NaLaAl2Ge2 (Pmm2)

This crystal was derived from CsLaAl2Ge2 (Pmm2; itself made from BaAlSi by substitution) by replacing Cs by Na.

Method
The geometry is from PBE (VASP, 500 eV cutoff) under symmetry constraints. Values from the machine-learned potential PET-MAD-S 1.6 follow a separate relaxation.

Computing times, on virtual CPUs of a shared server
Method | k-points | One run
PBE (VASP) | 9×8×5 | 3.3 min on 2 CPUs
r2SCAN (VASP) | 9×8×5 | 17 min on 2 CPUs
PET-MAD-S 1.6 | n/a | under 1 s on 1 CPU
One run is the wall time to compute the 6-atom cell from scratch, at fixed geometry with those k-points, plus any analysis of its bands, orbitals and charges, which differs between methods.

A machine-learned potential finds that this structure, once disturbed, distorts and gains at least 26 meV per atom. The density of states is a broadened average over interpolated bands, and can be 20% or more from the value at the Fermi level itself.

Structure
The crystal is orthorhombic (Pmm2). Its primitive cell in POSCAR format:
NaLaAl2Ge2
1.0
-4.2982 0 0
0 -4.5129 0
0 0 7.3877
Al Ge Na La
2 2 1 1
Direct
0 0.5 0.3296
0.5 0.5 0.837
0.5 0.5 0.1711
0 0.5 0.6624
0 0 0.0037
0.5 0 0.4963

Properties
Formation energy (eV/atom): PBE gives −0.349, PET-MAD-S 1.6 gives −0.442
Volume per atom (Å³): PBE gives 23.88, PET-MAD-S 1.6 gives 23.71
Bulk modulus (GPa): PET-MAD-S 1.6 gives 54
Density of states at E_F (states/eV per atom): PBE gives 0.37

It has no band gap in PBE.

Stability
At 0 K, PET-MAD-S 1.6 finds it unstable, with imaginary vibration in a supercell of 24 atoms (down to 97i cm⁻¹).